Computed properties of HfNb2Ti3N6 (P312)

HfNb2Ti3N6 was built from HfNb2Mo3N6 (P312; itself made from MoN by substitution) by replacing Mo by Ti.

Structure relaxed by PBEsol in our DFT code. Relaxed separately: the hybrid HSE06 (our DFT code).

Computing times, on virtual CPUs of a shared AMD EPYC server
Method | k-points | One run
PBEsol (our DFT code) | 8×8×6 | 54 s on 1 CPU
r2SCAN (our DFT code) | 8×8×6 | 1.7 min on 1 CPU
r2SCAN-L (VASP) | 8×8×6 | not given
HSE06 (our DFT code) | 8×8×6 | 2.8 min on 8 CPUs
HSE06 (VASP) | 8×8×6 | not given
One run is the wall time to compute the 12-atom cell from scratch, at fixed geometry with those k-points, plus any analysis of its bands, orbitals and charges, which differs between methods. HSE06 (VASP) takes its exact exchange from every second k-point along each axis.

The resistivity is only the part that phonons cause in a perfect, ordered crystal, by the Boltzmann equation with harmonic phonons and no thermal expansion. In tests, half of 74 compounds measured 1.1 to 2 times r2SCAN's value, or 1.2 to 2.1 times PBEsol's, in part from their defects. A quarter measured more, carbides often several times as much, and a few about a third less than was computed. Spin-orbit coupling is left out, and can matter with Hf: in tests with Ta, W, Re, Ir and Pt, leaving it out put the resistivity 4 to 36% low. With a mean free path under about 3 nm a real metal's resistivity begins to saturate. That is left out, and may be why PBEsol puts titanium's and vanadium's about 25% high. Vanadium's is 60% high in r2SCAN, which makes its coupling too strong. The mean over directions is the inverse of the mean conductivity, and is near a polycrystal's value. HSE06 tends to make a metal's bands too wide and its moments too large, so a GGA is often nearer to measurement.

Formation energy (eV/atom): PBEsol gives −1.426, HSE06 gives −1.312
Volume per atom (Å³): PBEsol gives 10.38, HSE06 gives 10.43
Resistivity from phonons at 300 K (mean over directions), in μΩ cm: PBEsol gives 29.6
Bulk modulus (GPa): PBEsol gives 288

It has no band gap in PBEsol, and the states at the Fermi level are mainly Ti d and Nb d. It has none in HSE06 either. r2SCAN in our DFT code disagrees on the resistivity from phonons at 300 K (mean over directions), giving 45.4 μΩ cm.

At 0 K, PBEsol finds no imaginary vibration in a supercell of 96 atoms.

The crystal is trigonal (P312). Its primitive cell in POSCAR format:
HfNb2Ti3N6
1.0
5.1192 0 0
-2.5596 4.4333 0
0 0 5.4885
N Nb Ti Hf
6 2 3 1
Direct
0.3405 0.0057 0.2439
0.3405 0.3348 0.7561
0.6652 0.6595 0.2439
0.6652 0.0057 0.7561
0.9943 0.3348 0.2439
0.9943 0.6595 0.7561
0 0 0
0 0 0.5
0.3333 0.6667 0
0.6667 0.3333 0
0.6667 0.3333 0.5
0.3333 0.6667 0.5